Relaxed structures: SnO2

Films of SnO2 with (100) faces were cut to different thicknesses. Each has the bulk's composition, and bare surfaces. The in-plane lattice was held at the bulk's, and all atoms relaxed.

The (100) surface of SnO2 (Pbcn), 4.7 Å film, relaxed in r2SCAN (VASP):
12
Lattice="5.7528 0 0 0 5.2481 0 0 0 17.5663" pbc="T T F"
O 0.483 0.325 6.506
O 5.27 2.949 6.506
Sn 5.02 1.362 7.644
Sn 0.733 3.986 7.644
O 3.523 2.25 8.67
O 2.23 4.874 8.67
O 0.647 2.25 8.897
O 5.106 4.874 8.897
Sn 2.144 1.362 9.922
Sn 3.609 3.986 9.922
O 3.36 0.325 11.061
O 2.393 2.949 11.061

The (100) surface of SnO2 (Pbcn), 4.7 Å film, relaxed in PBEsol (VASP):
12
Lattice="5.7571 0 0 0 5.2543 0 0 0 17.5663" pbc="T T F"
O 0.463 0.317 6.498
O 5.294 2.944 6.498
Sn 5.023 1.362 7.652
Sn 0.734 3.99 7.652
O 3.498 2.262 8.634
O 2.259 4.889 8.634
O 0.62 2.262 8.933
O 5.138 4.889 8.933
Sn 2.145 1.362 9.915
Sn 3.612 3.99 9.915
O 3.341 0.317 11.069
O 2.416 2.944 11.069

The (100) surface of SnO2 (Pbcn), 7.1 Å film, relaxed in r2SCAN (VASP):
18
Lattice="5.7528 0 0 0 5.2481 0 0 0 19.9401" pbc="T T F"
O 0.584 0.399 6.535
O 5.169 3.024 6.535
Sn 5.006 1.41 7.637
Sn 0.747 4.034 7.637
O 3.506 2.214 8.813
O 0.722 2.3 8.776
O 2.247 4.838 8.813
O 5.031 4.924 8.776
Sn 2.021 1.312 9.97
Sn 3.732 3.936 9.97
O 3.506 0.41 11.127
O 2.247 3.034 11.127
O 0.722 0.324 11.164
O 5.031 2.948 11.164
Sn 5.006 1.214 12.303
Sn 0.747 3.839 12.303
O 0.584 2.225 13.405
O 5.169 4.849 13.405

The (100) surface of SnO2 (Pbcn), 7.1 Å film, relaxed in PBEsol (VASP):
18
Lattice="5.7571 0 0 0 5.2543 0 0 0 19.9401" pbc="T T F"
O 0.578 0.4 6.52
O 5.179 3.027 6.52
Sn 5.012 1.416 7.637
Sn 0.745 4.043 7.637
O 3.497 2.226 8.799
O 0.716 2.312 8.784
O 2.26 4.853 8.799
O 5.042 4.939 8.784
Sn 2.022 1.314 9.97
Sn 3.735 3.941 9.97
O 3.497 0.402 11.141
O 2.26 3.029 11.141
O 0.716 0.315 11.157
O 5.042 2.942 11.157
Sn 5.012 1.211 12.303
Sn 0.745 3.838 12.303
O 0.578 2.227 13.42
O 5.179 4.854 13.42

The (100) surface of SnO2 (Pbcn), 9.5 Å film, relaxed in r2SCAN (VASP):
24
Lattice="5.7528 0 0 0 5.2481 0 0 0 22.3139" pbc="T T F"
O 0.586 0.376 6.528
O 5.167 3 6.528
Sn 4.999 1.385 7.628
Sn 0.753 4.009 7.628
O 3.523 2.18 8.841
O 0.717 2.27 8.76
O 2.23 4.804 8.841
O 5.035 4.894 8.76
Sn 1.979 1.278 9.978
Sn 3.774 3.902 9.978
O 3.497 0.383 11.085
O 2.256 3.007 11.085
O 0.621 0.383 11.229
O 5.132 3.007 11.229
Sn 4.855 1.278 12.336
Sn 0.897 3.902 12.336
O 0.646 2.18 13.472
O 5.107 4.804 13.472
O 3.594 2.27 13.554
O 2.159 4.894 13.554
Sn 2.123 1.385 14.686
Sn 3.63 4.009 14.686
O 3.463 0.376 15.786
O 2.29 3 15.786

The (100) surface of SnO2 (Pbcn), 9.5 Å film, relaxed in PBEsol (VASP):
24
Lattice="5.7571 0 0 0 5.2543 0 0 0 22.3139" pbc="T T F"
O 0.578 0.374 6.508
O 5.179 3.001 6.508
Sn 5.005 1.389 7.624
Sn 0.752 4.016 7.624
O 3.514 2.189 8.826
O 0.71 2.279 8.764
O 2.243 4.816 8.826
O 5.047 4.906 8.764
Sn 1.978 1.278 9.976
Sn 3.779 3.905 9.976
O 3.49 0.375 11.091
O 2.267 3.002 11.091
O 0.611 0.375 11.223
O 5.146 3.002 11.223
Sn 4.857 1.278 12.338
Sn 0.901 3.905 12.338
O 0.635 2.189 13.488
O 5.122 4.816 13.488
O 3.588 2.279 13.55
O 2.169 4.906 13.55
Sn 2.126 1.389 14.69
Sn 3.631 4.016 14.69
O 3.456 0.374 15.806
O 2.301 3.001 15.806
